Computed properties of AgIn2AsS4 (Pmn21)

AgIn2AsS4 was modelled from AgCu2PS4 (Pmn21) by replacing P by As, then replacing Cu by In.

How was it computed?
VASP relaxed the cell in r2SCAN, with PBE PAW potentials (S, As, Ag, In_d), a 500 eV cutoff, Gaussian smearing of 0.1 eV. A copy was also relaxed with PBEsol (GPAW) and the machine-learned potential MACE-MPA-0.

Computing times, on virtual CPUs of a shared Intel Xeon server
Method | k-points | One run
r2SCAN (VASP) | 4×5×5 | not given
r2SCAN (GPAW) | 4×5×5 | 20 min on 8 CPUs
PBEsol (GPAW) | 4×5×5 | 2.1 min on 8 CPUs
HSE06 (VASP) | 2×3×3 | not given
MACE-MPA-0 | n/a | under 1 s on 1 CPU
One run is the wall time to compute the 16-atom cell from scratch, at fixed geometry with those k-points, plus any analysis of its bands, orbitals and charges, which differs between methods.

An atom moved by 1.3 Å as the cell relaxed, so its bonds may not be those that it was built with. The cell's proportions changed by 53% as it relaxed. A machine-learned potential finds that this structure, once disturbed, distorts and gains at least 47 meV per atom. The formation energy's elemental references include the S8 molecule. The density of states is a broadened average over interpolated bands, and can be 20% or more from the value at the Fermi level itself.

Where are the atoms?
The crystal is orthorhombic, Pmn21 (No. 31), with a = 8.460 Å, b = 8.535 Å, c = 5.406 Å. Its sites are As 2a (0, 0.083, 0.475); S 2a (0, 0.817, 0.453), 2a (0, 0.137, 0.894), 4b (0.219, 0.372, 0.430); In 4b (0.269, 0.665, 0.436); Ag 2a (0, 0.680, 0.939).

What is known of its stability?
At 0 K, MACE-MPA-0 finds it unstable, with imaginary vibration at the zone centre (down to 38i cm⁻¹).

What does the calculation predict?
Property | Method and value
Formation energy (eV/atom) | r2SCAN gives −0.303, PBEsol gives −0.219, MACE-MPA-0 gives −0.182
Volume per atom (Å³) | r2SCAN gives 24.40, PBEsol gives 23.37, MACE-MPA-0 gives 23.75
Density of states within 0.4 eV of E_F (states/eV per atom) | r2SCAN gives 0.21, PBEsol gives 0.25

It has no band gap in r2SCAN, and the states at the Fermi level are mainly As p and S p.